Relaxed structures: MgNiCuSn

In MgNiCuSn, every Ni atom was replaced by Ru, Rh or Au. Each began in the structure of MgNiCuSn, and the atoms and the lattice relaxed within its symmetry.

MgNiCuSn (F-43m), relaxed in PBEsol (our DFT code):
{"group": "F-43m", "cell": {"a": 6.186}, "sites": [["Cu", "4d", 0.25, 0.25, 0.75], ["Mg", "4a", 0, 0, 0], ["Ni", "4c", 0.25, 0.25, 0.25], ["Sn", "4b", 0, 0, 0.5]]}

MgNiCuSn (F-43m), relaxed in BEEF-vdW (VASP):
{"group": "F-43m", "cell": {"a": 6.315}, "sites": [["Cu", "4d", 0.25, 0.25, 0.75], ["Mg", "4a", 0, 0, 0], ["Ni", "4c", 0.25, 0.25, 0.25], ["Sn", "4b", 0, 0, 0.5]]}

MgNiCuSn (F-43m), relaxed in rev-vdW-DF2 (VASP):
{"group": "F-43m", "cell": {"a": 6.241}, "sites": [["Cu", "4d", 0.25, 0.25, 0.75], ["Mg", "4a", 0, 0, 0], ["Ni", "4c", 0.25, 0.25, 0.25], ["Sn", "4b", 0, 0, 0.5]]}

MgNiCuSn (F-43m), relaxed in r2SCAN+rVV10 (our DFT code):
{"group": "F-43m", "cell": {"a": 6.184}, "sites": [["Cu", "4d", 0.25, 0.25, 0.75], ["Mg", "4a", 0, 0, 0], ["Ni", "4c", 0.25, 0.25, 0.25], ["Sn", "4b", 0, 0, 0.5]]}

MgNiCuSn (F-43m), relaxed in HSE06 (our DFT code):
{"group": "F-43m", "cell": {"a": 6.227}, "sites": [["Cu", "4d", 0.25, 0.25, 0.75], ["Mg", "4a", 0, 0, 0], ["Ni", "4c", 0.25, 0.25, 0.25], ["Sn", "4b", 0, 0, 0.5]]}

MgNiCuSn (F-43m), relaxed in HSE03 (our DFT code):
{"group": "F-43m", "cell": {"a": 6.234}, "sites": [["Cu", "4d", 0.25, 0.25, 0.75], ["Mg", "4a", 0, 0, 0], ["Ni", "4c", 0.25, 0.25, 0.25], ["Sn", "4b", 0, 0, 0.5]]}

MgRuCuSn (F-43m), relaxed in PBEsol (our DFT code):
{"group": "F-43m", "cell": {"a": 6.274}, "sites": [["Cu", "4d", 0.25, 0.25, 0.75], ["Mg", "4a", 0, 0, 0], ["Ru", "4c", 0.25, 0.25, 0.25], ["Sn", "4b", 0, 0, 0.5]]}

MgRuCuSn (F-43m), relaxed in BEEF-vdW (VASP):
{"group": "F-43m", "cell": {"a": 6.389}, "sites": [["Cu", "4d", 0.25, 0.25, 0.75], ["Mg", "4a", 0, 0, 0], ["Ru", "4c", 0.25, 0.25, 0.25], ["Sn", "4b", 0, 0, 0.5]]}

MgRuCuSn (F-43m), relaxed in rev-vdW-DF2 (VASP):
{"group": "F-43m", "cell": {"a": 6.32}, "sites": [["Cu", "4d", 0.25, 0.25, 0.75], ["Mg", "4a", 0, 0, 0], ["Ru", "4c", 0.25, 0.25, 0.25], ["Sn", "4b", 0, 0, 0.5]]}

MgRuCuSn (F-43m), relaxed in r2SCAN+rVV10 (our DFT code):
{"group": "F-43m", "cell": {"a": 6.274}, "sites": [["Cu", "4d", 0.25, 0.25, 0.75], ["Mg", "4a", 0, 0, 0], ["Ru", "4c", 0.25, 0.25, 0.25], ["Sn", "4b", 0, 0, 0.5]]}

MgRuCuSn (F-43m), relaxed in HSE06 (our DFT code):
{"group": "F-43m", "cell": {"a": 6.299}, "sites": [["Cu", "4d", 0.25, 0.25, 0.75], ["Mg", "4a", 0, 0, 0], ["Ru", "4c", 0.25, 0.25, 0.25], ["Sn", "4b", 0, 0, 0.5]]}

MgRuCuSn (F-43m), relaxed in HSE03 (our DFT code):
{"group": "F-43m", "cell": {"a": 6.305}, "sites": [["Cu", "4d", 0.25, 0.25, 0.75], ["Mg", "4a", 0, 0, 0], ["Ru", "4c", 0.25, 0.25, 0.25], ["Sn", "4b", 0, 0, 0.5]]}

MgRhCuSn (F-43m), relaxed in BEEF-vdW (VASP):
{"group": "F-43m", "cell": {"a": 6.41}, "sites": [["Cu", "4d", 0.25, 0.25, 0.75], ["Mg", "4a", 0, 0, 0], ["Rh", "4c", 0.25, 0.25, 0.25], ["Sn", "4b", 0, 0, 0.5]]}

MgRhCuSn (F-43m), relaxed in rev-vdW-DF2 (VASP):
{"group": "F-43m", "cell": {"a": 6.333}, "sites": [["Cu", "4d", 0.25, 0.25, 0.75], ["Mg", "4a", 0, 0, 0], ["Rh", "4c", 0.25, 0.25, 0.25], ["Sn", "4b", 0, 0, 0.5]]}

MgRhCuSn (F-43m), relaxed in r2SCAN+rVV10 (our DFT code):
{"group": "F-43m", "cell": {"a": 6.286}, "sites": [["Cu", "4d", 0.25, 0.25, 0.75], ["Mg", "4a", 0, 0, 0], ["Rh", "4c", 0.25, 0.25, 0.25], ["Sn", "4b", 0, 0, 0.5]]}

MgRhCuSn (F-43m), relaxed in HSE03 (our DFT code):
{"group": "F-43m", "cell": {"a": 6.32}, "sites": [["Cu", "4d", 0.25, 0.25, 0.75], ["Mg", "4a", 0, 0, 0], ["Rh", "4c", 0.25, 0.25, 0.25], ["Sn", "4b", 0, 0, 0.5]]}

MgAuCuSn (F-43m), unstable to distortion according to a learned potential, relaxed in PBEsol (our DFT code):
{"group": "F-43m", "cell": {"a": 6.55}, "sites": [["Au", "4c", 0.25, 0.25, 0.25], ["Cu", "4d", 0.25, 0.25, 0.75], ["Mg", "4a", 0, 0, 0], ["Sn", "4b", 0, 0, 0.5]]}

MgAuCuSn (F-43m), unstable to distortion according to a learned potential, relaxed in BEEF-vdW (VASP):
{"group": "F-43m", "cell": {"a": 6.722}, "sites": [["Au", "4c", 0.25, 0.25, 0.25], ["Cu", "4d", 0.25, 0.25, 0.75], ["Mg", "4a", 0, 0, 0], ["Sn", "4b", 0, 0, 0.5]]}

MgAuCuSn (F-43m), unstable to distortion according to a learned potential, relaxed in rev-vdW-DF2 (VASP):
{"group": "F-43m", "cell": {"a": 6.614}, "sites": [["Au", "4c", 0.25, 0.25, 0.25], ["Cu", "4d", 0.25, 0.25, 0.75], ["Mg", "4a", 0, 0, 0], ["Sn", "4b", 0, 0, 0.5]]}

MgAuCuSn (F-43m), unstable to distortion according to a learned potential, relaxed in r2SCAN+rVV10 (our DFT code):
{"group": "F-43m", "cell": {"a": 6.542}, "sites": [["Au", "4c", 0.25, 0.25, 0.25], ["Cu", "4d", 0.25, 0.25, 0.75], ["Mg", "4a", 0, 0, 0], ["Sn", "4b", 0, 0, 0.5]]}

MgAuCuSn (F-43m), unstable to distortion according to a learned potential, relaxed in HSE06 (our DFT code):
{"group": "F-43m", "cell": {"a": 6.596}, "sites": [["Au", "4c", 0.25, 0.25, 0.25], ["Cu", "4d", 0.25, 0.25, 0.75], ["Mg", "4a", 0, 0, 0], ["Sn", "4b", 0, 0, 0.5]]}

MgAuCuSn (F-43m), unstable to distortion according to a learned potential, relaxed in HSE03 (our DFT code):
{"group": "F-43m", "cell": {"a": 6.608}, "sites": [["Au", "4c", 0.25, 0.25, 0.25], ["Cu", "4d", 0.25, 0.25, 0.75], ["Mg", "4a", 0, 0, 0], ["Sn", "4b", 0, 0, 0.5]]}

MgAuCuSn (F-43m), held on the lattice of MgNiCuSn, relaxed in r2SCAN (our DFT code):
{"group": "F-43m", "cell": {"a": 6.207}, "sites": [["Au", "4c", 0.25, 0.25, 0.25], ["Cu", "4d", 0.25, 0.25, 0.75], ["Mg", "4a", 0, 0, 0], ["Sn", "4b", 0, 0, 0.5]]}

MgAuCuSn (F-43m), held on the lattice of MgNiCuSn, relaxed in PBEsol (our DFT code):
{"group": "F-43m", "cell": {"a": 6.186}, "sites": [["Au", "4c", 0.25, 0.25, 0.25], ["Cu", "4d", 0.25, 0.25, 0.75], ["Mg", "4a", 0, 0, 0], ["Sn", "4b", 0, 0, 0.5]]}

MgAuCuSn (F-43m), held on the lattice of MgNiCuSn, relaxed in BEEF-vdW (VASP):
{"group": "F-43m", "cell": {"a": 6.315}, "sites": [["Au", "4c", 0.25, 0.25, 0.25], ["Cu", "4d", 0.25, 0.25, 0.75], ["Mg", "4a", 0, 0, 0], ["Sn", "4b", 0, 0, 0.5]]}

MgAuCuSn (F-43m), held on the lattice of MgNiCuSn, relaxed in rev-vdW-DF2 (VASP):
{"group": "F-43m", "cell": {"a": 6.241}, "sites": [["Au", "4c", 0.25, 0.25, 0.25], ["Cu", "4d", 0.25, 0.25, 0.75], ["Mg", "4a", 0, 0, 0], ["Sn", "4b", 0, 0, 0.5]]}

MgAuCuSn (F-43m), held on the lattice of MgNiCuSn, relaxed in r2SCAN+rVV10 (our DFT code):
{"group": "F-43m", "cell": {"a": 6.184}, "sites": [["Au", "4c", 0.25, 0.25, 0.25], ["Cu", "4d", 0.25, 0.25, 0.75], ["Mg", "4a", 0, 0, 0], ["Sn", "4b", 0, 0, 0.5]]}

MgAuCuSn (F-43m), held on the lattice of MgNiCuSn, relaxed in HSE06 (our DFT code):
{"group": "F-43m", "cell": {"a": 6.227}, "sites": [["Au", "4c", 0.25, 0.25, 0.25], ["Cu", "4d", 0.25, 0.25, 0.75], ["Mg", "4a", 0, 0, 0], ["Sn", "4b", 0, 0, 0.5]]}

MgAuCuSn (F-43m), held on the lattice of MgNiCuSn, relaxed in HSE03 (our DFT code):
{"group": "F-43m", "cell": {"a": 6.234}, "sites": [["Au", "4c", 0.25, 0.25, 0.25], ["Cu", "4d", 0.25, 0.25, 0.75], ["Mg", "4a", 0, 0, 0], ["Sn", "4b", 0, 0, 0.5]]}
